Relaxed structures: Ba2SbVO6

In Ba2SbVO6, a fraction x of the Ba atoms was replaced by Sr. Every composition used one cell of 10 atoms with 2 of these sites, and the atoms and the lattice relaxed.

Ba2SbVO6 (Pm), spin-polarized, unstable to distortion according to a learned potential, relaxed in PBE (VASP):
{"group": "Pm", "cell": {"a": 4.047, "b": 6.478, "c": 7.399, "beta": 105.76}, "sites": [["Ba", "1a", 0.337, 0, 0.665], ["Ba", "1b", 0.6599, 0.5, 0.33], ["O", "1a", 0.5283, 0, 0.0631], ["O", "1b", 0.4119, 0.5, 0.9185], ["O", "2c", 0.1601, 0.2255, 0.328], ["O", "2c", 0.8505, 0.283, 0.6955], ["Sb", "1a", 0.0693, 0, 0.146], ["V", "1b", 0.9726, 0.5, 0.8304]]}

BaSrSbVO6 (Pm), spin-polarized, unstable to distortion according to a learned potential, relaxed in PBE (VASP):
{"group": "Pm", "cell": {"a": 3.973, "b": 6.311, "c": 7.256, "beta": 105.43}, "sites": [["Ba", "1a", 0.3252, 0, 0.662], ["O", "1a", 0.5403, 0, 0.0614], ["O", "1b", 0.4991, 0.5, 0.9268], ["O", "2c", 0.168, 0.239, 0.3246], ["O", "2c", 0.8411, 0.283, 0.6917], ["Sb", "1a", 0.0807, 0, 0.1445], ["Sr", "1b", 0.6746, 0.5, 0.3365], ["V", "1b", 0.8618, 0.5, 0.8363]]}
